Relaxed structures from a DFT study of interstitial W in CeO2 (Fm-3m)

They can include metastable forms and reference structures, such as a clean host or a free molecule. Learned potentials proposed many of the starting structures, and made any amorphous part.

A periodic cell (Ce20O40W, charge +2), relaxed in DD-RSH-CAM:
61
Lattice="-2.7188 5.4377 8.1565 8.1565 5.4377 2.7188 -8.1565 5.4377 -2.7188" pbc="T T T"
O -6.771 6.781 -1.361
O -4.084 4.102 -1.342
O -4.076 6.799 -1.349
Ce -2.719 2.718 -0.003
Ce -5.431 5.445 0.007
Ce -2.719 8.156 -0.003
O -1.353 4.101 1.336
O -1.362 6.799 1.342
O -1.361 9.513 1.343
O -4.064 4.075 1.354
O 1.386 4.092 1.357
O 4.081 4.075 1.371
O -4.059 6.772 1.363
O 1.333 6.781 1.356
O 4.072 6.772 1.376
O -6.877 6.884 1.449
O -4.058 9.539 1.362
O 1.334 9.531 1.355
Ce 0.016 2.718 2.571
Ce -2.709 5.429 2.709
Ce 2.726 5.429 2.727
W -8.156 8.156 2.716
Ce -5.292 8.156 2.732
Ce -0.03 8.156 2.688
Ce -2.708 10.883 2.709
O -9.435 9.427 3.983
O -6.889 9.426 3.994
O -4.077 12.219 4.049
O -4.079 6.781 4.101
O -1.376 6.8 4.051
O 1.384 6.799 4.058
O 4.092 6.799 4.073
O 6.803 6.772 4.055
O -4.079 9.531 4.102
O -1.376 9.512 4.051
O 1.383 9.511 4.059
O -1.267 3.989 4.156
O 1.279 3.988 4.167
O -1.267 12.322 4.156
Ce 0 5.589 5.435
Ce 2.747 8.156 5.405
Ce 0 10.723 5.435
Ce -5.448 10.866 5.442
Ce -2.864 13.593 5.419
Ce -2.747 8.156 5.464
O -1.278 12.323 6.702
O 1.267 12.322 6.714
O -4.092 6.799 6.797
O -1.383 6.8 6.81
O 1.376 6.8 6.819
O -4.092 9.512 6.797
O -1.384 9.512 6.811
O 1.376 9.512 6.818
O 4.079 9.531 6.769
O -4.099 12.21 6.788
Ce -2.726 10.883 8.143
Ce 0.03 8.156 8.181
Ce 2.709 10.883 8.161
Ce -0.016 13.593 8.299
O 4.058 9.539 9.507
Ce 5.431 10.866 10.862
